Relaxed structures: YbMg2Sb2

In YbMg2Sb2, every Mg atom was replaced by Al, Zn or In. Each began in the structure of YbMg2Sb2, and the atoms and the lattice relaxed within its symmetry.

YbZn2Sb2 (P-3m1), relaxed in PBEsol (VASP):
{"group": "P-3m1", "cell": {"a": 4.405, "c": 7.23}, "sites": [["Sb", "2d", "1/3", "2/3", 0.747], ["Yb", "1a", 0, 0, 0], ["Zn", "2d", "1/3", "2/3", 0.3637]]}

YbIn2Sb2 (P-3m1), unstable to distortion according to a learned potential, relaxed in r2SCAN (VASP):
{"group": "P-3m1", "cell": {"a": 4.504, "c": 8.85}, "sites": [["In", "2d", "1/3", "2/3", 0.3656], ["Sb", "2d", "1/3", "2/3", 0.7946], ["Yb", "1a", 0, 0, 0]]}

YbZn2Sb2 (P-3m1), held on the lattice of YbMg2Sb2, relaxed in PBEsol (VASP):
{"group": "P-3m1", "cell": {"a": 4.625, "c": 7.407}, "sites": [["Sb", "2d", "1/3", "2/3", 0.7412], ["Yb", "1a", 0, 0, 0], ["Zn", "2d", "1/3", "2/3", 0.3601]]}
